Computed properties of Ba2Cu2Cd2Te5 (C2/m)

Ba2Cu2Cd2Te5 was derived from Ba2Cu2Cd2S5 (C2/m) by replacing S by Te.

How was it computed?
Our DFT code relaxed the cell in HSE06, with our DFT code's soft PAW datasets, plane waves to 420 eV, Gaussian smearing of 0.02 eV, and energies, forces and stresses corrected to twice the k-points along each axis by r2SCAN's change. A copy was also relaxed with r2SCAN (our DFT code) and the machine-learned potential SevenNet-0.

Computing times, on virtual CPUs of a shared AMD EPYC server
Method | k-points | One run
HSE06 (our DFT code) | 4×4×2 | 95 s on 2 CPUs
r2SCAN (our DFT code) | 6×6×3 | 2.6 min on 1 CPU
r2SCAN+D3(BJ)-ATM (our DFT code) | 6×6×3 | 54 s on 2 CPUs
DD-RSH-CAM (VASP) | 3×3×2 | not given
SevenNet-0 | n/a | under 1 s on 1 CPU
One run is the wall time to compute the 11-atom cell from scratch, at fixed geometry with those k-points, plus any analysis of its bands, orbitals and charges, which differs between methods. One run of DD-RSH-CAM (VASP) leaves out the run for its permittivity. Semilocal runs correct the energies, forces and stresses of HSE06 (our DFT code) for a coarse k-mesh, and a single run's time leaves them out.

An atom moved by 0.8 Å as the cell relaxed, so its bonds may not be those that it was built with. Spin-orbit coupling is left out of the properties listed below, though the crystal holds Te. The HSE06 k-mesh is coarse, which can put its gap about 0.05 eV off.

What does the calculation predict?
Band gap (eV): HSE06 gives 1.57, r2SCAN gives 1.06
Formation energy (eV/atom): HSE06 gives −0.978, r2SCAN gives −0.940, SevenNet-0 gives −0.834
Volume per atom (Å³): HSE06 gives 31.95, r2SCAN gives 31.79, SevenNet-0 gives 32.69
Bulk modulus (GPa): HSE06 gives 31, r2SCAN gives 33, SevenNet-0 gives 31

In HSE06 the gap is direct. Local-orbital PBEsol+D3(BJ) in the program SIESTA disagrees on the volume per atom, giving 27.84 Å³. GAM in the program VASP disagrees on the volume per atom, giving 35.56 Å³.

What is known of its stability?
At 0 K, PBEsol in our DFT code finds no imaginary vibration at the zone centre.

Where are the atoms?
The crystal is monoclinic (C2/m). Its primitive cell in extended XYZ format, in Å:
11
Lattice="0 -4.6001 0 -7.9058 2.3 0.0557 4.0471 0 -9.6913" pbc="T T T"
Te 0 0 0
Te -3.425 -2.3 -5.454
Te -0.433 0 -4.182
Te 0.721 -2.3 -7.792
Te -4.58 0 -1.843
Cu -0.408 -2.3 -5.436
Cu -3.451 0 -4.199
Cd -6.177 -2.3 -2.33
Cd 2.318 0 -7.306
Ba -1.888 -2.3 -1.837
Ba -1.971 0 -7.798